Crystal record: LuHgPb (P63/mmc)

LuHgPb was derived from EuHgPb (P63mc) by replacing Eu by Lu.

Method
The geometry is from PBEsol (our DFT code, 420 eV cutoff) under symmetry constraints. Values from the hybrid HSE06 (our DFT code), the machine-learned potential MACE-MPA-0 and r2SCAN (VASP) follow a separate relaxation.

Computing times, on virtual CPUs of a shared Intel Xeon server
Method | k-points | One run
PBEsol (our DFT code) | 9×9×5 | 34 s on 1 CPU
OFR2 (VASP) | 9×9×5 | not given
r2SCAN (VASP) | 9×9×5 | not given
HISS (our DFT code) | 7×7×4 | 66 s on 6 CPUs
HSE06 (our DFT code) | 7×7×4 | 60 s on 6 CPUs
MACE-MPA-0 | n/a | under 1 s on 1 CPU
One run is the wall time to compute the 6-atom cell from scratch, at fixed geometry with those k-points, plus any analysis of its bands, orbitals and charges, which differs between methods.

A machine-learned potential finds that this structure, once disturbed, distorts and gains at least 36 meV per atom. PBEsol: This metal's shear constants change too much with the k-mesh or smearing to give. HSE06 tends to make a metal's bands too wide and its moments too large, so a GGA is often nearer to measurement. The density of states is a broadened average over interpolated bands, and can be 20% or more from the value at the Fermi level itself. A review of the runs doubts the volume per atom from PBEsol (our DFT code), r2SCAN (VASP), HISS (our DFT code) and HSE06 (our DFT code), as the cell's symmetry or starting geometry may have kept it from a lower structure.

Structure
data_LuHgPb
_symmetry_space_group_name_H-M 'P63/mmc'
_symmetry_Int_Tables_number 194
_cell_length_a 5.088
_cell_length_b 5.088
_cell_length_c 6.584
_cell_angle_alpha 90
_cell_angle_beta 90
_cell_angle_gamma 120
loop_
_atom_site_label
_atom_site_fract_x
_atom_site_fract_y
_atom_site_fract_z
Lu1 0 0 0
Hg1 0.6667 0.3333 0.25
Pb1 0.3333 0.6667 0.25

Stability
At 0 K, PBEsol finds it unstable, with imaginary vibration at the zone centre (down to 32i cm⁻¹).

Properties
Property | Method and value
Formation energy (eV/atom) | PBEsol gives −0.261, HSE06 gives −0.269, MACE-MPA-0 gives −0.182, r2SCAN gives −0.244
Volume per atom (Å³) | PBEsol gives 24.60, HSE06 gives 25.68, MACE-MPA-0 gives 26.38, r2SCAN gives 25.41
Bulk modulus (GPa) | PBEsol gives 64
Density of states at E_F (states/eV per atom) | PBEsol gives 0.34, HSE06 gives 0.37, r2SCAN gives 0.30
Highest phonon at Γ (cm⁻¹) | PBEsol gives 125, HSE06 gives 122, MACE-MPA-0 gives 96

It has no band gap in PBEsol. It has none in HISS or HSE06 either.